Relaxed structures: Ba2BiNbO6

In Ba2BiNbO6, every Ba atom was replaced by Ca or Sr. Each began in the structure of Ba2BiNbO6, and the atoms and the lattice relaxed within its symmetry.

Sr2BiNbO6 (P4/mmm), held on the lattice of Ba2BiNbO6, relaxed in PBE (VASP):
{"group": "P4/mmm", "cell": {"a": 4.333, "c": 8.66}, "sites": [["Bi", "1a", 0, 0, 0], ["Nb", "1b", 0, 0, 0.5], ["O", "2e", 0, 0.5, 0.5], ["O", "2f", 0, 0.5, 0], ["O", "2g", 0, 0, 0.2771], ["Sr", "2h", 0.5, 0.5, 0.2539]]}
